Relaxed structures: CaGe2O5

Biaxial strain was applied to CaGe2O5 in the (010) plane. Positive strain is tensile. The atoms and the rest of the lattice relaxed, so that the only stress is the imposed one.

CaGe2O5 (P-1), relaxed in HSE06 (VASP):
{"group": "P-1", "cell": {"a": 5.456, "b": 5.521, "c": 6.902, "alpha": 104.77, "beta": 102.83, "gamma": 106.39}, "sites": [["Ca", "2i", 0.3335, 0.678, 0.2387], ["Ge", "1a", 0, 0, 0], ["Ge", "1b", 0, 0, 0.5], ["Ge", "2i", 0.3128, 0.6824, 0.7456], ["O", "2i", 0.0675, 0.9326, 0.2478], ["O", "2i", 0.088, 0.6897, 0.8906], ["O", "2i", 0.2539, 0.3596, 0.5821], ["O", "2i", 0.3008, 0.8905, 0.5938], ["O", "2i", 0.372, 0.2382, 0.0715]]}

CaGe2O5 (P-1), +1% biaxial strain in the (010) plane, relaxed in HSE06 (VASP):
{"group": "P-1", "cell": {"a": 5.505, "b": 5.509, "c": 6.97, "alpha": 102.78, "beta": 105.14, "gamma": 106.4}, "sites": [["Ca", "2i", 0.321, 0.668, 0.7597], ["Ge", "1a", 0, 0, 0], ["Ge", "1b", 0, 0, 0.5], ["Ge", "2i", 0.3172, 0.6868, 0.2539], ["O", "2i", 0.069, 0.9362, 0.7535], ["O", "2i", 0.1122, 0.7015, 0.4072], ["O", "2i", 0.2386, 0.3715, 0.0758], ["O", "2i", 0.3097, 0.9095, 0.1092], ["O", "2i", 0.3574, 0.2546, 0.5836]]}

CaGe2O5 (P-1), +1% biaxial strain in the (010) plane, relaxed in PBEsol (Quantum ESPRESSO):
{"group": "P-1", "cell": {"a": 5.47, "b": 5.533, "c": 6.96, "alpha": 105.76, "beta": 101.67, "gamma": 106.89}, "sites": [["Ca", "2i", 0.3393, 0.6826, 0.2299], ["Ge", "1a", 0, 0, 0], ["Ge", "1b", 0, 0, 0.5], ["Ge", "2i", 0.3115, 0.6811, 0.7422], ["O", "2i", 0.0676, 0.9269, 0.2445], ["O", "2i", 0.0766, 0.6819, 0.8835], ["O", "2i", 0.2654, 0.3545, 0.5828], ["O", "2i", 0.2989, 0.8831, 0.5862], ["O", "2i", 0.379, 0.2342, 0.0649]]}

CaGe2O5 (P-1), +1% biaxial strain in the (010) plane, relaxed in r2SCAN (VASP):
{"group": "P-1", "cell": {"a": 5.485, "b": 5.531, "c": 6.96, "alpha": 105.57, "beta": 101.83, "gamma": 106.83}, "sites": [["Ca", "2i", 0.3378, 0.6816, 0.2316], ["Ge", "1a", 0, 0, 0], ["Ge", "1b", 0, 0, 0.5], ["Ge", "2i", 0.3114, 0.6811, 0.7422], ["O", "2i", 0.0639, 0.9281, 0.2444], ["O", "2i", 0.0806, 0.6855, 0.8849], ["O", "2i", 0.2605, 0.3551, 0.5823], ["O", "2i", 0.2973, 0.8839, 0.5874], ["O", "2i", 0.3776, 0.2343, 0.0693]]}

CaGe2O5 (P-1), +2% biaxial strain in the (010) plane, relaxed in HSE06 (VASP):
{"group": "P-1", "cell": {"a": 5.49, "b": 5.563, "c": 7.039, "alpha": 102.78, "beta": 105.51, "gamma": 106.37}, "sites": [["Ca", "2i", 0.3199, 0.6693, 0.7582], ["Ge", "1a", 0, 0, 0], ["Ge", "1b", 0, 0, 0.5], ["Ge", "2i", 0.3169, 0.6867, 0.2532], ["O", "2i", 0.0703, 0.9393, 0.7547], ["O", "2i", 0.1151, 0.7038, 0.4079], ["O", "2i", 0.2389, 0.3714, 0.0797], ["O", "2i", 0.3094, 0.9075, 0.1093], ["O", "2i", 0.3552, 0.255, 0.5852]]}

CaGe2O5 (P-1), +2% biaxial strain in the (010) plane, relaxed in PBEsol (Quantum ESPRESSO):
{"group": "P-1", "cell": {"a": 5.516, "b": 5.525, "c": 7.029, "alpha": 101.67, "beta": 106.07, "gamma": 106.88}, "sites": [["Ca", "2i", 0.317, 0.6626, 0.7673], ["Ge", "1a", 0, 0, 0], ["Ge", "1b", 0, 0, 0.5], ["Ge", "2i", 0.318, 0.688, 0.2566], ["O", "2i", 0.0742, 0.9355, 0.7564], ["O", "2i", 0.1187, 0.703, 0.4139], ["O", "2i", 0.235, 0.3781, 0.069], ["O", "2i", 0.3174, 0.9205, 0.1158], ["O", "2i", 0.3532, 0.2654, 0.5841]]}

CaGe2O5 (P-1), +2% biaxial strain in the (010) plane, relaxed in r2SCAN (VASP):
{"group": "P-1", "cell": {"a": 5.514, "b": 5.54, "c": 7.029, "alpha": 101.83, "beta": 105.88, "gamma": 106.84}, "sites": [["Ca", "2i", 0.3178, 0.6638, 0.7659], ["Ge", "1a", 0, 0, 0], ["Ge", "1b", 0, 0, 0.5], ["Ge", "2i", 0.3179, 0.6883, 0.2565], ["O", "2i", 0.0727, 0.9388, 0.7563], ["O", "2i", 0.1181, 0.7047, 0.4127], ["O", "2i", 0.2346, 0.3771, 0.073], ["O", "2i", 0.314, 0.917, 0.1145], ["O", "2i", 0.3538, 0.2606, 0.5839]]}

CaGe2O5 (P-1), +3% biaxial strain in the (010) plane, relaxed in HSE06 (VASP):
{"group": "P-1", "cell": {"a": 5.475, "b": 5.618, "c": 7.108, "alpha": 102.78, "beta": 105.86, "gamma": 106.37}, "sites": [["Ca", "2i", 0.3187, 0.6706, 0.7566], ["Ge", "1a", 0, 0, 0], ["Ge", "1b", 0, 0, 0.5], ["Ge", "2i", 0.3165, 0.6866, 0.2525], ["O", "2i", 0.0714, 0.9419, 0.7558], ["O", "2i", 0.1176, 0.7058, 0.4084], ["O", "2i", 0.2394, 0.3715, 0.0837], ["O", "2i", 0.3089, 0.9058, 0.1095], ["O", "2i", 0.3532, 0.255, 0.5868]]}

CaGe2O5 (P-1), +3% biaxial strain in the (010) plane, relaxed in PBEsol (Quantum ESPRESSO):
{"group": "P-1", "cell": {"a": 5.5, "b": 5.579, "c": 7.097, "alpha": 101.67, "beta": 106.38, "gamma": 106.87}, "sites": [["Ca", "2i", 0.3166, 0.6645, 0.7644], ["Ge", "1a", 0, 0, 0], ["Ge", "1b", 0, 0, 0.5], ["Ge", "2i", 0.3171, 0.6876, 0.2554], ["O", "2i", 0.0753, 0.9382, 0.7572], ["O", "2i", 0.1205, 0.7046, 0.4139], ["O", "2i", 0.2358, 0.3774, 0.0731], ["O", "2i", 0.3167, 0.9179, 0.1152], ["O", "2i", 0.3518, 0.2652, 0.5853]]}

CaGe2O5 (P-1), +3% biaxial strain in the (010) plane, relaxed in r2SCAN (VASP):
{"group": "P-1", "cell": {"a": 5.499, "b": 5.594, "c": 7.098, "alpha": 101.83, "beta": 106.22, "gamma": 106.82}, "sites": [["Ca", "2i", 0.317, 0.6652, 0.7638], ["Ge", "1a", 0, 0, 0], ["Ge", "1b", 0, 0, 0.5], ["Ge", "2i", 0.3172, 0.6883, 0.2556], ["O", "2i", 0.0737, 0.9415, 0.7573], ["O", "2i", 0.1203, 0.7067, 0.413], ["O", "2i", 0.235, 0.3769, 0.0768], ["O", "2i", 0.3135, 0.915, 0.1143], ["O", "2i", 0.3522, 0.2606, 0.5854]]}

CaGe2O5 (P-1), +3% biaxial strain in the (010) plane, other dimensions held, relaxed in HSE06 (VASP):
{"group": "P-1", "cell": {"a": 5.554, "b": 5.618, "c": 7.109, "alpha": 102.78, "beta": 105.18, "gamma": 106.82}, "sites": [["Ca", "2i", 0.3194, 0.6725, 0.7559], ["Ge", "1a", 0, 0, 0], ["Ge", "1b", 0, 0, 0.5], ["Ge", "2i", 0.3178, 0.6855, 0.2527], ["O", "2i", 0.0685, 0.9395, 0.7539], ["O", "2i", 0.1165, 0.7049, 0.4068], ["O", "2i", 0.2425, 0.3691, 0.0852], ["O", "2i", 0.305, 0.9019, 0.1068], ["O", "2i", 0.3554, 0.2541, 0.5887]]}

CaGe2O5 (P-1), +3% biaxial strain in the (010) plane, other dimensions held, relaxed in PBEsol (Quantum ESPRESSO):
{"group": "P-1", "cell": {"a": 5.579, "b": 5.585, "c": 7.097, "alpha": 105.83, "beta": 101.67, "gamma": 107.3}, "sites": [["Ca", "2i", 0.3342, 0.6835, 0.2358], ["Ge", "1a", 0, 0, 0], ["Ge", "1b", 0, 0, 0.5], ["Ge", "2i", 0.3131, 0.6815, 0.7444], ["O", "2i", 0.0654, 0.9285, 0.2449], ["O", "2i", 0.0846, 0.6867, 0.8871], ["O", "2i", 0.2645, 0.3535, 0.5883], ["O", "2i", 0.2959, 0.8799, 0.5877], ["O", "2i", 0.3756, 0.2379, 0.0736]]}

CaGe2O5 (P-1), +3% biaxial strain in the (010) plane, other dimensions held, relaxed in r2SCAN (VASP):
{"group": "P-1", "cell": {"a": 5.583, "b": 5.594, "c": 7.098, "alpha": 101.83, "beta": 105.62, "gamma": 107.25}, "sites": [["Ca", "2i", 0.3174, 0.6666, 0.7633], ["Ge", "1a", 0, 0, 0], ["Ge", "1b", 0, 0, 0.5], ["Ge", "2i", 0.3184, 0.6875, 0.2557], ["O", "2i", 0.0702, 0.9381, 0.7552], ["O", "2i", 0.1193, 0.7058, 0.4113], ["O", "2i", 0.2375, 0.3751, 0.0775], ["O", "2i", 0.3099, 0.9122, 0.1119], ["O", "2i", 0.3542, 0.2596, 0.5879]]}
